Hf3W3Mo2N8 (Pm)

Hf3W3Mo2N8 was built from W3MoN4 (Pmn21; itself made from WN by substitution) by replacing 50% of the W by Hf in an ordered pattern.

How was it computed?
LDA: plane-wave DFT, gave the structure
PET-OMat-S: machine-learned potential, relaxed for itself
r2SCAN: meta-GGA DFT, relaxed for itself

Computing times, on virtual CPUs of a shared Intel Xeon (Granite Rapids) server
Method | k-points | One run
LDA | 6×6×7 | 4.4 min on 2 CPUs
r2SCAN | 6×6×7 | 2 min on 6 CPUs
PET-OMat-S | n/a | under 1 s on 1 CPU
One run is the wall time to compute the 16-atom cell from scratch, at fixed geometry with those k-points, plus any analysis of its bands, orbitals and charges, which differs between methods.

The density of states is a broadened average over interpolated bands, and can be 20% or more from the value at the Fermi level itself.

Where are the atoms?
The crystal is monoclinic (Pm). Its primitive cell in POSCAR format:
Hf3W3Mo2N8
1.0
5.6664 0 0
0 5.7981 -0.0015
0 -0.0013 5.0287
N Mo W Hf
8 2 3 3
Direct
0.76 0.3765 0.8368
0.24 0.3765 0.8368
0.7551 0.8724 0.8352
0.2449 0.8724 0.8352
0.7521 0.1248 0.3316
0.2479 0.1248 0.3316
0.7509 0.6257 0.3277
0.2491 0.6257 0.3277
0.5 0.6275 0.003
0 0.3762 0.5029
0 0.6218 0.9989
0 0.1273 0.0015
0.5 0.8724 0.5004
0.5 0.1228 0.0002
0.5 0.3785 0.4987
0 0.8746 0.4983

What does the calculation predict?
Property | Method and value
Formation energy (eV/atom) | LDA gives −1.190, PET-OMat-S gives −0.873, r2SCAN gives −0.931
Volume per atom (Å³) | LDA gives 10.33, PET-OMat-S gives 10.81, r2SCAN gives 10.69
Bulk modulus (GPa) | PET-OMat-S gives 318
Density of states within 0.4 eV of E_F (states/eV per atom) | LDA gives 0.28, r2SCAN gives 0.28

It has no band gap in LDA, and the states at the Fermi level are mainly W d and Mo d.

What is known of its stability?
At 0 K, PET-OMat-S finds no imaginary vibration in a supercell of 32 atoms. Its LDA energy of mixing from W3MoN4 and Hf3MoN4 in the Pmn21 structure is −125 meV/atom.